Relaxed structures: YIn3N4

One point defect at a time was put into YIn3N4: N vacancy (next to 6 In); In vacancy; Y vacancy. The perfect cell has 32 atoms. Its lattice was held, and the atoms relaxed.

A neutral N vacancy (next to 6 In) in YIn3N4 (Pm-3m), 32-atom cell, relaxed in r2SCAN (VASP):
{"group": "Im-3m", "cell": {"a": 9.464}, "sites": [["In", "12d", 0, 0.25, 0.5], ["In", "12e", 0, 0, 0.2539], ["N", "6b", 0, 0, 0.5], ["N", "24h", 0, 0.2499, 0.2499], ["Y", "8c", 0.25, 0.25, 0.25]]}

A neutral In vacancy in YIn3N4 (Pm-3m), 32-atom cell, relaxed in r2SCAN (VASP):
{"group": "I4/mmm", "cell": {"a": 9.464, "c": 9.464}, "sites": [["In", "2b", 0, 0, 0.5], ["In", "4c", 0, 0.5, 0], ["In", "16n", 0, 0.2467, 0.2468], ["N", "4d", 0, 0.5, 0.25], ["N", "4e", 0, 0, 0.2679], ["N", "8f", 0.25, 0.25, 0.25], ["N", "8i", 0, 0.2713, 0], ["N", "8j", 0, 0.2467, 0.5], ["Y", "8h", 0.2461, 0.2461, 0]]}

A neutral In vacancy in YIn3N4 (Pm-3m), 32-atom cell, relaxed in PBEsol (VASP):
{"group": "I4/mmm", "cell": {"a": 9.427, "c": 9.427}, "sites": [["In", "2b", 0, 0, 0.5], ["In", "4c", 0, 0.5, 0], ["In", "16n", 0, 0.2466, 0.2468], ["N", "4d", 0, 0.5, 0.25], ["N", "4e", 0, 0, 0.2679], ["N", "8f", 0.25, 0.25, 0.25], ["N", "8i", 0, 0.2709, 0], ["N", "8j", 0, 0.2465, 0.5], ["Y", "8h", 0.2461, 0.2461, 0]]}
